Relaxed structures: Li2ReO3

In Li2ReO3, one Re atom in 8 was replaced by V, Cr or Nb. All runs used one cell of 48 atoms, in which the atoms and the lattice relaxed.

Li2ReO3 (R-3c), spin-polarized, relaxed in r2SCAN+rVV10:
{"group": "R-3c", "cell": {"a": 4.969, "c": 14.796}, "sites": [["Li", "12c", 0, 0, 0.1759], ["O", "18e", 0, 0.3452, 0.75], ["Re", "6b", 0, 0, 0]]}

Li2ReO3 (R-3c), spin-polarized, relaxed in HSE06:
{"group": "R-3c", "cell": {"a": 4.98, "c": 14.765}, "sites": [["Li", "12c", 0, 0, 0.1761], ["O", "18e", 0, 0.3482, 0.75], ["Re", "6b", 0, 0, 0]]}

V substituting for Re in Li2ReO3 (R-3c), 1 in 8, spin-polarized, relaxed in r2SCAN:
{"group": "R-3", "cell": {"a": 9.934, "c": 14.771}, "sites": [["Li", "6c", 0, 0, 0.1716], ["Li", "6c", 0, 0, 0.3223], ["Li", "18f", 0.002, 0.5029, 0.8233], ["Li", "18f", 0.0085, 0.5049, 0.6759], ["O", "18f", 0.0005, 0.1738, 0.2497], ["O", "18f", 0.0007, 0.6738, 0.2498], ["O", "18f", 0.0065, 0.8399, 0.4165], ["O", "18f", 0.0112, 0.168, 0.9164], ["Re", "3b", 0, 0, 0.5], ["Re", "9d", 0, 0.5, 0.5], ["Re", "9e", 0, 0.5, 0], ["V", "3a", 0, 0, 0]]}

V substituting for Re in Li2ReO3 (R-3c), 1 in 8, spin-polarized, relaxed in PBEsol (doubtful):
{"group": "R-3", "cell": {"a": 9.831, "c": 14.758}, "sites": [["Li", "6c", 0, 0, 0.1701], ["Li", "6c", 0, 0, 0.3236], ["Li", "18f", 0.0009, 0.5014, 0.824], ["Li", "18f", 0.0064, 0.5032, 0.6752], ["O", "18f", 0.0005, 0.8216, 0.7503], ["O", "18f", 0.0007, 0.6788, 0.2495], ["O", "18f", 0.0103, 0.844, 0.4164], ["O", "18f", 0.0105, 0.1662, 0.9177], ["Re", "3b", 0, 0, 0.5], ["Re", "9d", 0, 0.5, 0.5], ["Re", "9e", 0, 0.5, 0], ["V", "3a", 0, 0, 0]]}

V substituting for Re in Li2ReO3 (R-3c), 1 in 8, spin-polarized, relaxed in r2SCAN+rVV10:
{"group": "R-3", "cell": {"a": 9.901, "c": 14.74}, "sites": [["Li", "6c", 0, 0, 0.1717], ["Li", "6c", 0, 0, 0.3223], ["Li", "18f", 0.002, 0.5028, 0.8233], ["Li", "18f", 0.0083, 0.5048, 0.676], ["O", "18f", 0.0005, 0.1731, 0.2498], ["O", "18f", 0.0008, 0.6732, 0.2498], ["O", "18f", 0.0057, 0.8391, 0.4165], ["O", "18f", 0.0107, 0.1678, 0.9165], ["Re", "3b", 0, 0, 0.5], ["Re", "9d", 0, 0.5, 0.5], ["Re", "9e", 0, 0.5, 0], ["V", "3a", 0, 0, 0]]}

Cr substituting for Re in Li2ReO3 (R-3c), 1 in 8, spin-polarized, relaxed in r2SCAN:
{"group": "R-3", "cell": {"a": 9.929, "c": 14.753}, "sites": [["Cr", "3a", 0, 0, 0], ["Li", "6c", 0, 0, 0.1688], ["Li", "6c", 0, 0, 0.3211], ["Li", "18f", 0.0029, 0.5037, 0.8228], ["Li", "18f", 0.0108, 0.5053, 0.6756], ["O", "18f", 0.001, 0.6746, 0.2497], ["O", "18f", 0.0012, 0.1746, 0.2496], ["O", "18f", 0.0069, 0.8404, 0.4164], ["O", "18f", 0.0099, 0.1682, 0.9171], ["Re", "3b", 0, 0, 0.5], ["Re", "9d", 0, 0.5, 0.5], ["Re", "9e", 0, 0.5, 0]]}

Cr substituting for Re in Li2ReO3 (R-3c), 1 in 8, spin-polarized, relaxed in PBEsol (doubtful):
{"group": "R-3", "cell": {"a": 9.827, "c": 14.751}, "sites": [["Cr", "3a", 0, 0, 0], ["Li", "6c", 0, 0, 0.168], ["Li", "6c", 0, 0, 0.3229], ["Li", "18f", 0.0012, 0.502, 0.8237], ["Li", "18f", 0.0089, 0.5036, 0.6751], ["O", "18f", 0.0004, 0.6786, 0.2495], ["O", "18f", 0.0008, 0.8211, 0.7504], ["O", "18f", 0.0086, 0.1668, 0.9169], ["O", "18f", 0.0111, 0.8449, 0.4164], ["Re", "3b", 0, 0, 0.5], ["Re", "9d", 0, 0.5, 0.5], ["Re", "9e", 0, 0.5, 0]]}

Cr substituting for Re in Li2ReO3 (R-3c), 1 in 8, spin-polarized, relaxed in r2SCAN+rVV10:
{"group": "R-3", "cell": {"a": 9.896, "c": 14.724}, "sites": [["Cr", "3a", 0, 0, 0], ["Li", "6c", 0, 0, 0.1689], ["Li", "6c", 0, 0, 0.3211], ["Li", "18f", 0.003, 0.5036, 0.8228], ["Li", "18f", 0.0105, 0.5052, 0.6757], ["O", "18f", 0.0012, 0.6741, 0.2496], ["O", "18f", 0.0012, 0.1739, 0.2496], ["O", "18f", 0.0061, 0.8396, 0.4164], ["O", "18f", 0.0093, 0.1681, 0.9172], ["Re", "3b", 0, 0, 0.5], ["Re", "9d", 0, 0.5, 0.5], ["Re", "9e", 0, 0.5, 0]]}

Nb substituting for Re in Li2ReO3 (R-3c), 1 in 8, spin-polarized, relaxed in r2SCAN:
{"group": "R-3", "cell": {"a": 9.976, "c": 14.865}, "sites": [["Li", "6c", 0, 0, 0.1794], ["Li", "6c", 0, 0, 0.3256], ["Li", "18f", 0.0013, 0.5008, 0.175], ["Li", "18f", 0.0062, 0.5029, 0.3246], ["Nb", "3a", 0, 0, 0], ["O", "18f", 0.0004, 0.1732, 0.2498], ["O", "18f", 0.0005, 0.6733, 0.2497], ["O", "18f", 0.0062, 0.8395, 0.4167], ["O", "18f", 0.0134, 0.1676, 0.9182], ["Re", "3b", 0, 0, 0.5], ["Re", "9d", 0, 0.5, 0.5], ["Re", "9e", 0, 0.5, 0]]}

Nb substituting for Re in Li2ReO3 (R-3c), 1 in 8, spin-polarized, relaxed in PBEsol (doubtful):
{"group": "R-3", "cell": {"a": 9.872, "c": 14.863}, "sites": [["Li", "6c", 0, 0, 0.1773], ["Li", "6c", 0, 0, 0.3257], ["Li", "18f", 0.0001, 0.5002, 0.8251], ["Li", "18f", 0.0052, 0.5027, 0.3252], ["Nb", "3a", 0, 0, 0], ["O", "18f", 0, 0.3216, 0.7499], ["O", "18f", 0.0004, 0.1776, 0.2498], ["O", "18f", 0.0104, 0.1674, 0.918], ["O", "18f", 0.0111, 0.8445, 0.4167], ["Re", "3b", 0, 0, 0.5], ["Re", "9d", 0, 0.5, 0.5], ["Re", "9e", 0, 0.5, 0]]}

Nb substituting for Re in Li2ReO3 (R-3c), 1 in 8, spin-polarized, relaxed in r2SCAN+rVV10:
{"group": "R-3", "cell": {"a": 9.942, "c": 14.836}, "sites": [["Li", "6c", 0, 0, 0.1794], ["Li", "6c", 0, 0, 0.3255], ["Li", "18f", 0.0011, 0.5006, 0.1751], ["Li", "18f", 0.0059, 0.5027, 0.3245], ["Nb", "3a", 0, 0, 0], ["O", "18f", 0.0004, 0.1725, 0.2498], ["O", "18f", 0.0004, 0.6726, 0.2497], ["O", "18f", 0.0056, 0.8389, 0.4167], ["O", "18f", 0.0126, 0.1676, 0.9182], ["Re", "3b", 0, 0, 0.5], ["Re", "9d", 0, 0.5, 0.5], ["Re", "9e", 0, 0.5, 0]]}
